Relaxed structures: RbCdF3

Shear strain was applied to RbCdF3 between [001] and [110]. The strain is the decrease of the right angle between them, in hundredths of a radian. Indices refer to the conventional cell of the ordered crystal (Pm-3m). Only the atoms relaxed in the strained cells.

RbCdF3 (Pm-3m), relaxed in PBE+SOC (SIESTA):
{"group": "Pm-3m", "cell": {"a": 4.495}, "sites": [["Cd", "1b", 0.5, 0.5, 0.5], ["F", "3c", 0, 0.5, 0.5], ["Rb", "1a", 0, 0, 0]]}

RbCdF3 (Pm-3m), +0.75% shear strain between [001] and [110], relaxed in PBEsol (VASP):
{"group": "C2/m", "cell": {"a": 6.254, "b": 6.253, "c": 4.422, "beta": 90.43}, "sites": [["Cd", "2d", 0, 0.5, 0.5], ["F", "2b", 0, 0.5, 0], ["F", "4f", 0.25, 0.25, 0.5], ["Rb", "2a", 0, 0, 0]]}

RbCdF3 (Pm-3m), +0.75% shear strain between [001] and [110], relaxed in PBE+SOC (SIESTA):
{"group": "C2/m", "cell": {"a": 6.356, "b": 6.356, "c": 4.495, "beta": 90.43}, "sites": [["Cd", "2d", 0, 0.5, 0.5], ["F", "2b", 0, 0.5, 0], ["F", "4f", 0.25, 0.25, 0.5], ["Rb", "2a", 0, 0, 0]]}

RbCdF3 (Pm-3m), +1.5% shear strain between [001] and [110], relaxed in PBEsol (VASP):
{"group": "C2/m", "cell": {"a": 6.254, "b": 6.253, "c": 4.422, "beta": 90.86}, "sites": [["Cd", "2d", 0, 0.5, 0.5], ["F", "2b", 0, 0.5, 0], ["F", "4f", 0.25, 0.25, 0.5], ["Rb", "2a", 0, 0, 0]]}

RbCdF3 (Pm-3m), +1.5% shear strain between [001] and [110], relaxed in PBE+SOC (SIESTA):
{"group": "C2/m", "cell": {"a": 6.357, "b": 6.356, "c": 4.495, "beta": 90.86}, "sites": [["Cd", "2d", 0, 0.5, 0.5], ["F", "2b", 0, 0.5, 0], ["F", "4f", 0.25, 0.25, 0.5], ["Rb", "2a", 0, 0, 0]]}

RbCdF3 (Pm-3m), +2.25% shear strain between [001] and [110], relaxed in PBEsol (VASP):
{"group": "C2/m", "cell": {"a": 6.254, "b": 6.253, "c": 4.422, "beta": 91.29}, "sites": [["Cd", "2d", 0, 0.5, 0.5], ["F", "2b", 0, 0.5, 0], ["F", "4f", 0.25, 0.25, 0.5], ["Rb", "2a", 0, 0, 0]]}

RbCdF3 (Pm-3m), +2.25% shear strain between [001] and [110], relaxed in PBE+SOC (SIESTA):
{"group": "C2/m", "cell": {"a": 6.357, "b": 6.356, "c": 4.495, "beta": 91.29}, "sites": [["Cd", "2d", 0, 0.5, 0.5], ["F", "2b", 0, 0.5, 0], ["F", "4f", 0.25, 0.25, 0.5], ["Rb", "2a", 0, 0, 0]]}
